Crystal record: RbLuTe2 (P63/mmc)

This crystal was modelled from RbYTe2 (P63/mmc) by replacing Y by Lu.

How was it computed?
The geometry is from r2SCAN (VASP, 500 eV cutoff) under symmetry constraints. Single-point runs followed with the hybrid HSE06 (VASP).

Computing times, on virtual CPUs of a shared Intel Xeon server
Method | k-points | One run
r2SCAN (VASP) | 7×7×2 | not given
rSCAN (GPAW) | 7×7×2 | 4 min on 6 CPUs
HSE06 (VASP) | 4×4×1 | not given
DD-PBE0 (VASP) | 4×4×1 | not given
HSE06+BSE (VASP) | 8×8×2 | not given
One run is the wall time to compute the 8-atom cell from scratch, at fixed geometry with those k-points, plus any analysis of its bands, orbitals and charges, which differs between methods. One run of DD-PBE0 (VASP) leaves out the run for its permittivity. The time of a method with +BSE in its name includes its semilocal bands and screening, but not the run whose gap it borrows.

Spin-orbit coupling is left out of the properties listed below, though the crystal holds Te. For the thermal conductivity, force constants were fitted to randomly displaced supercells, with k-meshes of their own, for the phonons' Boltzmann equation with three-phonon, four-phonon and isotope scattering. The crystal is perfect, ordered and at its 0 K volume, and conduction and scattering by electrons are left out. With r2SCAN or PBEsol, half of about 90 measured crystals came within a fifth and nine in ten within a factor of 2, not counting the softest and most anharmonic, for which no value is given. Heat that tunnels between modes is added, by Wigner's formula. Where no program gave Born charges under r2SCAN, PBEsol's were used, which in eleven tests changed a value by up to 4%. A learned potential lacks long-range dipole forces, and is typically 10 to 25% from DFT.

Where are the atoms?
The crystal is hexagonal (P63/mmc). Its primitive cell in extended XYZ format, in Å:
8
Lattice="4.4435 0 0 -2.2217 3.8482 0 0 0 17.0201" pbc="T T T"
Rb 0 2.565 4.255
Rb 2.222 1.283 12.765
Lu 0 0 0
Lu 0 0 8.51
Te 0 2.565 10.181
Te 2.222 1.283 6.839
Te 2.222 1.283 1.671
Te 0 2.565 15.349

What does the calculation predict?
Method | Band gap (eV) | Formation energy (eV/atom) | Volume per atom (Å³) | Mean lattice thermal conductivity at 300 K (W/(m K))
r2SCAN | 1.76 | −1.577 | 36.38 | 2.26
HSE06 | 2.13 | n/a | n/a | n/a

In r2SCAN the gap is indirect; the valence edge is mainly Te p; the conduction edge is mainly Lu d. LDA in the program GPAW disagrees on the band gap, giving 1.05 eV. PBEsol in the program VASP disagrees on the band gap, giving 1.20 eV. Excitons were added by the Bethe-Salpeter equation (HSE06+BSE, in VASP), on r2SCAN bands moved rigidly to the gap of HSE06. The equation's k-mesh and limited bands can put its refractive index 5% off, or 10% near the absorption edge. HSE06's gap is often 1 to 3 eV too narrow in a wide-gap crystal, and about 1 eV in a thin film, which puts the excitons too low by as much, and an index up to 15% too high. In HSE06+BSE, the mean refractive index at 589 nm is 3.09.

What is known of its stability?
At 0 K, r2SCAN finds a vibration that is very soft or unstable, though PBEsol in the program VASP finds no imaginary vibration at the zone centre.